Relaxed structures: SnSi7C8

Biaxial strain was applied to SnSi7C8 in the (001) plane. Positive strain is tensile. Indices refer to the conventional cell of the ordered crystal (Cm). The atoms and the rest of the lattice relaxed, so that the only stress is the imposed one.

SnSi7C8 (Cm), -1% biaxial strain in the (001) plane, relaxed in PBEsol (VASP):
{"group": "Cm", "cell": {"a": 13.554, "b": 3.106, "c": 10.417, "beta": 128.18}, "sites": [["C", "2a", 0.0037, 0, 0.984], ["C", "2a", 0.1235, 0.5, 0.867], ["C", "2a", 0.14, 0, 0.3993], ["C", "2a", 0.2452, 0.5, 0.2516], ["C", "2a", 0.253, 0, 0.7533], ["C", "2a", 0.3529, 0, 0.1186], ["C", "2a", 0.3781, 0.5, 0.6252], ["C", "2a", 0.4991, 0, 0.4988], ["Si", "2a", 0.0961, 0, 0.5377], ["Si", "2a", 0.097, 0.5, 0.0252], ["Si", "2a", 0.2146, 0, 0.9004], ["Si", "2a", 0.2243, 0.5, 0.4153], ["Si", "2a", 0.3384, 0, 0.2836], ["Si", "2a", 0.3448, 0.5, 0.7772], ["Si", "2a", 0.4694, 0, 0.6552], ["Sn", "2a", 0.47, 0.5, 0.1576]]}

SnSi7C8 (Cm), -0.5% biaxial strain in the (001) plane, relaxed in PBEsol (VASP):
{"group": "Cm", "cell": {"a": 13.623, "b": 3.121, "c": 10.422, "beta": 128.34}, "sites": [["C", "2a", 0.0038, 0, 0.9843], ["C", "2a", 0.1236, 0.5, 0.8672], ["C", "2a", 0.1401, 0, 0.3992], ["C", "2a", 0.2454, 0.5, 0.2517], ["C", "2a", 0.2532, 0, 0.7535], ["C", "2a", 0.3531, 0, 0.1188], ["C", "2a", 0.3781, 0.5, 0.6252], ["C", "2a", 0.4994, 0, 0.4989], ["Si", "2a", 0.0961, 0, 0.5375], ["Si", "2a", 0.0968, 0.5, 0.0252], ["Si", "2a", 0.2144, 0, 0.9003], ["Si", "2a", 0.2241, 0.5, 0.4151], ["Si", "2a", 0.3384, 0, 0.2837], ["Si", "2a", 0.3448, 0.5, 0.7772], ["Si", "2a", 0.4693, 0, 0.6551], ["Sn", "2a", 0.4695, 0.5, 0.1572]]}

SnSi7C8 (Cm), +0.5% biaxial strain in the (001) plane, relaxed in PBEsol (VASP):
{"group": "Cm", "cell": {"a": 13.76, "b": 3.153, "c": 10.434, "beta": 128.65}, "sites": [["C", "2a", 0.0042, 0, 0.9847], ["C", "2a", 0.1238, 0.5, 0.8676], ["C", "2a", 0.1402, 0, 0.3989], ["C", "2a", 0.246, 0.5, 0.2519], ["C", "2a", 0.2535, 0, 0.7539], ["C", "2a", 0.3536, 0, 0.1191], ["C", "2a", 0.3782, 0.5, 0.6252], ["C", "2a", 0.4998, 0, 0.4992], ["Si", "2a", 0.0961, 0, 0.5373], ["Si", "2a", 0.0965, 0.5, 0.0252], ["Si", "2a", 0.214, 0, 0.9002], ["Si", "2a", 0.2237, 0.5, 0.4146], ["Si", "2a", 0.3384, 0, 0.2837], ["Si", "2a", 0.3447, 0.5, 0.7772], ["Si", "2a", 0.469, 0, 0.6549], ["Sn", "2a", 0.4684, 0.5, 0.1565]]}

SnSi7C8 (Cm), +1% biaxial strain in the (001) plane, relaxed in PBEsol (VASP):
{"group": "Cm", "cell": {"a": 13.828, "b": 3.168, "c": 10.442, "beta": 128.82}, "sites": [["C", "2a", 0.1217, 0, 0.3749], ["C", "2a", 0.1462, 0.5, 0.8807], ["C", "2a", 0.2464, 0.5, 0.2459], ["C", "2a", 0.2538, 0, 0.7481], ["C", "2a", 0.3598, 0.5, 0.6012], ["C", "2a", 0.3762, 0, 0.1322], ["C", "2a", 0.4957, 0.5, 0.0151], ["C", "2a", 0.5, 0, 0.5006], ["Si", "2a", 0.0311, 0.5, 0.3452], ["Si", "2a", 0.1553, 0, 0.2228], ["Si", "2a", 0.1616, 0.5, 0.7163], ["Si", "2a", 0.2765, 0, 0.5857], ["Si", "2a", 0.2862, 0.5, 0.0999], ["Si", "2a", 0.4036, 0, 0.9748], ["Si", "2a", 0.4039, 0.5, 0.4629], ["Sn", "2a", 0.0321, 0, 0.8438]]}

SnSi7C8 (Cm), +1% biaxial strain in the (001) plane, other dimensions held, relaxed in PBEsol (VASP):
{"group": "Cm", "cell": {"a": 13.828, "b": 3.168, "c": 10.468, "beta": 128.77}, "sites": [["C", "2a", 0.0042, 0, 0.9849], ["C", "2a", 0.1238, 0.5, 0.8677], ["C", "2a", 0.1402, 0, 0.3988], ["C", "2a", 0.2461, 0.5, 0.2519], ["C", "2a", 0.2535, 0, 0.754], ["C", "2a", 0.3538, 0, 0.1193], ["C", "2a", 0.3782, 0.5, 0.6252], ["C", "2a", 0.4999, 0, 0.4994], ["Si", "2a", 0.0961, 0, 0.5371], ["Si", "2a", 0.0964, 0.5, 0.0252], ["Si", "2a", 0.2139, 0, 0.9002], ["Si", "2a", 0.2236, 0.5, 0.4144], ["Si", "2a", 0.3384, 0, 0.2836], ["Si", "2a", 0.3447, 0.5, 0.7772], ["Si", "2a", 0.469, 0, 0.6548], ["Sn", "2a", 0.4681, 0.5, 0.1563]]}
